Relaxed structures: Sc4CN

One point defect at a time was put into Sc4CN: C vacancy; C-on-N antisite; N interstitial. The perfect cell has 24 atoms. Its lattice was held, and the atoms relaxed.

Sc4CN (P2/m), relaxed in PBEsol:
{"group": "P2/m", "cell": {"a": 5.53, "b": 3.226, "c": 5.604, "beta": 96.53}, "sites": [["C", "1a", 0, 0, 0], ["N", "1f", 0, 0.5, 0.5], ["Sc", "2m", 0.2204, 0, 0.3592], ["Sc", "2n", 0.2232, 0.5, 0.8539]]}

A neutral C vacancy in Sc4CN (P2/m), 24-atom cell, relaxed in PBEsol:
{"group": "C2/m", "cell": {"a": 11.061, "b": 12.902, "c": 7.412, "beta": 131.31}, "sites": [["C", "2b", 0, 0.5, 0], ["C", "4g", 0, 0.2463, 0], ["N", "8j", 0.2489, 0.1244, 0.4982], ["Sc", "4i", 0.0684, 0.5, 0.3588], ["Sc", "4i", 0.0724, 0, 0.3678], ["Sc", "8j", 0.0685, 0.2488, 0.359], ["Sc", "8j", 0.1853, 0.3753, 0.1468], ["Sc", "8j", 0.1918, 0.1289, 0.154]]}

A neutral C vacancy in Sc4CN (P2/m), 24-atom cell, relaxed in r2SCAN:
{"group": "C2/m", "cell": {"a": 11.195, "b": 13.004, "c": 7.303, "beta": 130.2}, "sites": [["C", "2b", 0, 0.5, 0], ["C", "4g", 0, 0.2462, 0], ["N", "8j", 0.2488, 0.1246, 0.4982], ["Sc", "4i", 0.073, 0.5, 0.3684], ["Sc", "4i", 0.077, 0, 0.3775], ["Sc", "8j", 0.0718, 0.2484, 0.3667], ["Sc", "8j", 0.1806, 0.3753, 0.1373], ["Sc", "8j", 0.1878, 0.1292, 0.1448]]}

A neutral C-on-N antisite in Sc4CN (P2/m), 24-atom cell, relaxed in PBEsol:
{"group": "C2/m", "cell": {"a": 11.061, "b": 12.902, "c": 7.412, "beta": 131.31}, "sites": [["C", "2d", 0, 0.5, 0.5], ["C", "8j", 0.2481, 0.1258, 0.9962], ["N", "2c", 0, 0, 0.5], ["N", "4h", 0, 0.249, 0.5], ["Sc", "4i", 0.0662, 0, 0.8542], ["Sc", "4i", 0.0662, 0.5, 0.8581], ["Sc", "8j", 0.0651, 0.2504, 0.8532], ["Sc", "8j", 0.18, 0.1251, 0.6399], ["Sc", "8j", 0.1826, 0.3741, 0.6431]]}

A neutral C-on-N antisite in Sc4CN (P2/m), 24-atom cell, relaxed in r2SCAN:
{"group": "C2/m", "cell": {"a": 11.195, "b": 13.004, "c": 7.303, "beta": 130.2}, "sites": [["C", "2c", 0, 0, 0.5], ["C", "8j", 0.2479, 0.3741, 0.9958], ["N", "2d", 0, 0.5, 0.5], ["N", "4h", 0, 0.2513, 0.5], ["Sc", "4i", 0.0707, 0, 0.8675], ["Sc", "4i", 0.0708, 0.5, 0.8642], ["Sc", "8j", 0.0699, 0.2496, 0.8631], ["Sc", "8j", 0.1763, 0.3749, 0.6313], ["Sc", "8j", 0.1786, 0.1257, 0.6338]]}

A neutral N interstitial in Sc4CN (P2/m), 24-atom cell, relaxed in PBEsol:
25
Lattice="-5.1671 0 -5.3141 5.8796 0 -5.8709 5.5234 -6.4511 -0.2784" pbc="T T T"
Sc 4.918 -4.921 -10.646
Sc 1.795 -3.186 -9.254
Sc 1.803 0 -9.254
N 6.064 -4.869 -8.68
N 0.541 -1.582 -8.401
Sc 4.809 -3.265 -7.827
Sc -0.722 0 -7.548
Sc 7.21 -4.921 -6.713
Sc 1.65 -4.808 -6.515
Sc 1.687 -1.53 -6.435
C 5.886 -3.225 -5.883
N 3.125 0 -5.746
C 0.362 -3.226 -5.605
C 0.234 0 -5.6
C -5.032 0 -5.332
Sc 4.562 -1.53 -5.054
Sc 4.598 -4.808 -4.973
Sc -0.925 -1.643 -4.695
Sc 1.484 0 -3.75
Sc 1.439 -3.265 -3.661
N 5.708 -4.825 -3.087
N 0.184 -1.626 -2.809
Sc 4.453 -3.186 -2.235
Sc -1.116 0 -1.866
Sc 1.294 -1.643 -0.922
